Relaxed structures: YRhIn

Films of YRhIn with (10-10) faces were cut to different thicknesses. Each has the bulk's composition, and bare surfaces. The in-plane lattice was held at the bulk's, and all atoms relaxed.

YRhIn (P-62m), relaxed in r2SCAN (VASP):
{"group": "P-62m", "cell": {"a": 7.468, "c": 3.946}, "sites": [["In", "3g", 0, 0.2552, 0.5], ["Rh", "1a", 0, 0, 0], ["Rh", "2d", "1/3", "2/3", 0.5], ["Y", "3f", 0, 0.5927, 0]]}

YRhIn (P-62m), relaxed in PBEsol (VASP):
{"group": "P-62m", "cell": {"a": 7.406, "c": 3.896}, "sites": [["In", "3g", 0, 0.2563, 0.5], ["Rh", "1a", 0, 0, 0], ["Rh", "2d", "1/3", "2/3", 0.5], ["Y", "3f", 0, 0.5929, 0]]}

The (10-10) surface of YRhIn (P-62m), 6.4 Å film, relaxed in r2SCAN (VASP):
9
Lattice="7.4668 0 0 0 3.9471 0 0 0 18.222" pbc="T T F"
Y 5.463 0 6.664
Rh 7.383 1.974 7.102
In 2.712 1.974 7.33
Y 0.653 0 9.111
Rh 3.713 0 9.111
In 5.585 1.974 9.111
In 2.712 1.974 10.892
Rh 7.383 1.974 11.12
Y 5.463 0 11.558

The (10-10) surface of YRhIn (P-62m), 6.4 Å film, relaxed in PBEsol (VASP):
9
Lattice="7.406 0 0 0 3.8965 0 0 0 18.222" pbc="T T F"
Y 5.428 0 6.679
Rh 7.325 1.948 7.118
In 2.683 1.948 7.332
Y 0.649 0 9.111
Rh 3.676 0 9.111
In 5.537 1.948 9.111
In 2.683 1.948 10.89
Rh 7.325 1.948 11.104
Y 5.428 0 11.543

The (10-10) surface of YRhIn (P-62m), 12.8 Å film, relaxed in r2SCAN (VASP):
18
Lattice="7.4668 0 0 0 3.9471 0 0 0 24.6362" pbc="T T F"
Y 5.484 0 6.687
Rh 7.375 1.974 7.122
In 2.685 1.974 7.236
Rh 3.708 0 8.923
Y 0.657 0 9.115
In 5.605 1.974 9.2
In 2.801 1.974 10.66
Rh 0.013 1.974 11.292
Y 5.273 0 11.746
Y 1.54 0 12.89
Rh 3.746 1.974 13.344
In 6.535 1.974 13.976
In 1.871 1.974 15.436
Y 4.39 0 15.521
Rh 7.441 0 15.713
In 6.418 1.974 17.4
Rh 3.642 1.974 17.514
Y 1.751 0 17.949

The (10-10) surface of YRhIn (P-62m), 12.8 Å film, relaxed in PBEsol (VASP):
18
Lattice="7.406 0 0 0 3.8965 0 0 0 24.6362" pbc="T T F"
Y 5.449 0 6.735
Rh 7.31 1.948 7.17
In 2.636 1.948 7.272
Rh 3.675 0 8.93
Y 0.651 0 9.15
In 5.559 1.948 9.237
In 2.787 1.948 10.677
Rh 0.02 1.948 11.298
Y 5.239 0 11.759
Y 1.536 0 12.877
Rh 3.723 1.948 13.338
In 6.49 1.948 13.96
In 1.856 1.948 15.399
Y 4.354 0 15.486
Rh 7.378 0 15.706
In 6.339 1.948 17.364
Rh 3.607 1.948 17.466
Y 1.746 0 17.901

The (10-10) surface of YRhIn (P-62m), 19.2 Å film, relaxed in r2SCAN (VASP):
27
Lattice="7.4668 0 0 0 3.9471 0 0 0 31.0503" pbc="T T F"
Y 5.502 0 6.671
Rh 7.359 1.974 7.132
In 2.646 1.974 7.205
Rh 3.694 0 8.842
Y 0.664 0 9.102
In 5.585 1.974 9.197
In 2.819 1.974 10.634
Rh 0.054 1.974 11.219
Y 5.264 0 11.733
Y 1.545 0 12.894
Rh 3.717 1.974 13.32
In 6.514 1.974 13.886
Rh 0.01 0 15.525
Y 4.411 0 15.525
In 1.924 1.974 15.525
In 6.514 1.974 17.164
Rh 3.717 1.974 17.73
Y 1.545 0 18.156
Y 5.264 0 19.317
Rh 0.054 1.974 19.831
In 2.819 1.974 20.417
Y 0.664 0 21.949
In 5.585 1.974 21.854
Rh 3.694 0 22.208
In 2.646 1.974 23.845
Rh 7.359 1.974 23.918
Y 5.502 0 24.379

The (10-10) surface of YRhIn (P-62m), 19.2 Å film, relaxed in PBEsol (VASP):
27
Lattice="7.406 0 0 0 3.8965 0 0 0 31.0503" pbc="T T F"
Y 5.457 0 6.738
Rh 7.295 1.948 7.194
In 2.608 1.948 7.258
Rh 3.661 0 8.885
Y 0.657 0 9.154
In 5.54 1.948 9.25
In 2.797 1.948 10.674
Rh 0.052 1.948 11.255
Y 5.222 0 11.764
Y 1.536 0 12.913
Rh 3.691 1.948 13.338
In 6.463 1.948 13.891
Rh 0.016 0 15.525
Y 4.385 0 15.525
In 1.921 1.948 15.525
In 6.463 1.948 17.159
Rh 3.691 1.948 17.712
Y 1.536 0 18.138
Y 5.222 0 19.287
Rh 0.052 1.948 19.795
In 2.797 1.948 20.376
In 5.54 1.948 21.801
Y 0.657 0 21.896
Rh 3.661 0 22.166
In 2.608 1.948 23.792
Rh 7.295 1.948 23.857
Y 5.457 0 24.312
